Relaxed structures: WMoO6

In WMoO6, every Mo atom was replaced by Cr, Se, Te or Re. Each began in the structure of WMoO6, and the atoms and the lattice relaxed within its symmetry.

WCrO6 (P4mm), unstable to distortion according to a learned potential, relaxed in PBE (VASP):
{"group": "P4mm", "cell": {"a": 5.134, "c": 4.216}, "sites": [["Cr", "1b", 0.5, 0.5, 0.9032], ["O", "1a", 0, 0, 0.4942], ["O", "1b", 0.5, 0.5, 0.5305], ["O", "4d", 0.2581, 0.2581, 0.9985], ["W", "1a", 0, 0, 0.0782]]}

WTeO6 (P4mm), unstable to distortion according to a learned potential, relaxed in PBE (VASP):
{"group": "P4mm", "cell": {"a": 5.397, "c": 3.821}, "sites": [["O", "1a", 0, 0, 0.4999], ["O", "1b", 0.5, 0.5, 0.5005], ["O", "4d", 0.2498, 0.2498, 0.0005], ["Te", "1b", 0.5, 0.5, 0.0005], ["W", "1a", 0, 0, 0.9971]]}

WReO6 (P4/mmm), relaxed in PBE (VASP):
{"group": "P4/mmm", "cell": {"a": 5.395, "c": 3.812}, "sites": [["O", "1b", 0, 0, 0.5], ["O", "1d", 0.5, 0.5, 0.5], ["O", "4j", 0.252, 0.252, 0], ["Re", "1c", 0.5, 0.5, 0], ["W", "1a", 0, 0, 0]]}
